Relaxed structures: Cu3Al3N2F6

Hydrostatic pressure was applied to Cu3Al3N2F6. The atoms and the lattice relaxed at each pressure.

Cu3Al3N2F6 (P-4m2), at 2 GPa, relaxed in PBE (Quantum ESPRESSO):
{"group": "P-4m2", "cell": {"a": 3.927, "c": 9.654}, "sites": [["Al", "1c", 0.5, 0.5, 0.5], ["Al", "2g", 0, 0.5, 0.7234], ["Cu", "1b", 0.5, 0.5, 0], ["Cu", "2g", 0, 0.5, 0.2162], ["F", "2e", 0, 0, 0.3148], ["F", "2g", 0, 0.5, 0.5172], ["F", "2g", 0, 0.5, 0.9098], ["N", "2f", 0.5, 0.5, 0.2981]]}

Cu3Al3N2F6 (P-4m2), at 4 GPa, relaxed in PBE (Quantum ESPRESSO):
{"group": "P-4m2", "cell": {"a": 3.906, "c": 9.576}, "sites": [["Al", "1c", 0.5, 0.5, 0.5], ["Al", "2g", 0, 0.5, 0.7238], ["Cu", "1b", 0.5, 0.5, 0], ["Cu", "2g", 0, 0.5, 0.2131], ["F", "2e", 0, 0, 0.3152], ["F", "2g", 0, 0.5, 0.5163], ["F", "2g", 0, 0.5, 0.9116], ["N", "2f", 0.5, 0.5, 0.2969]]}

Cu3Al3N2F6 (P-4m2), at 8 GPa, relaxed in PBE (Quantum ESPRESSO):
{"group": "P-4m2", "cell": {"a": 3.87, "c": 9.443}, "sites": [["Al", "1c", 0.5, 0.5, 0.5], ["Al", "2g", 0, 0.5, 0.7245], ["Cu", "1b", 0.5, 0.5, 0], ["Cu", "2g", 0, 0.5, 0.2082], ["F", "2e", 0, 0, 0.316], ["F", "2g", 0, 0.5, 0.5148], ["F", "2g", 0, 0.5, 0.9143], ["N", "2f", 0.5, 0.5, 0.295]]}
